La3Pd2Ag (R-3c)

The starting structure is a calculated one from the Alexandria database (agm003421070).

We optimised the atoms and lattice with plane-wave r2SCAN in our DFT code, keeping the symmetry. We then ran the hybrid HSE06 (our DFT code) on the result. For comparison we relaxed it with PBEsol (our DFT code) and the machine-learned potential SevenNet-0.

Computing times, on virtual CPUs of a shared AMD EPYC server
Method | k-points | One run
r2SCAN (our DFT code) | 5×5×5 | 98 s on 1 CPU
r2SCAN (VASP) | 5×5×5 | not given
PBEsol (our DFT code) | 5×5×5 | 61 s on 1 CPU
r2SCAN+D3(BJ)-ATM (our DFT code) | 5×5×5 | 57 s on 1 CPU
HSE06 (our DFT code) | 5×5×5 | 55 s on 8 CPUs
SevenNet-0 | n/a | under 1 s on 1 CPU
One run is the wall time to compute the 12-atom cell from scratch, at fixed geometry with those k-points, plus any analysis of its bands, orbitals and charges, which differs between methods.

HSE06 tends to make a metal's bands too wide and its moments too large, so a GGA is often nearer to measurement. The density of states is a broadened average over interpolated bands, and can be 20% or more from the value at the Fermi level itself.

Formation energy (eV/atom): r2SCAN gives −0.562, PBEsol gives −0.476, SevenNet-0 gives −0.604
Volume per atom (Å³): r2SCAN gives 28.61, PBEsol gives 27.37, SevenNet-0 gives 29.21
Bulk modulus (GPa): PBEsol gives 62, SevenNet-0 gives 58
Density of states within 0.4 eV of E_F (states/eV per atom): r2SCAN gives 0.87, HSE06 gives 0.74, PBEsol gives 0.89
Shear modulus (GPa): PBEsol gives 13, SevenNet-0 gives 10
Debye temperature from elasticity (K): PBEsol gives 146, SevenNet-0 gives 129
Highest phonon at Γ (cm⁻¹): PBEsol gives 151, SevenNet-0 gives 128

It has no band gap in r2SCAN. It has none in HSE06 either.

At 0 K, PBEsol finds no imaginary vibration at the zone centre.

data_La3Pd2Ag
_symmetry_space_group_name_H-M 'R-3c'
_symmetry_Int_Tables_number 167
_cell_length_a 7.778
_cell_length_b 7.778
_cell_length_c 19.656
_cell_angle_alpha 90
_cell_angle_beta 90
_cell_angle_gamma 120
loop_
_atom_site_label
_atom_site_fract_x
_atom_site_fract_y
_atom_site_fract_z
Pd1 0 0 0.1441
Ag1 0 0 0
La1 0 0.2911 0.25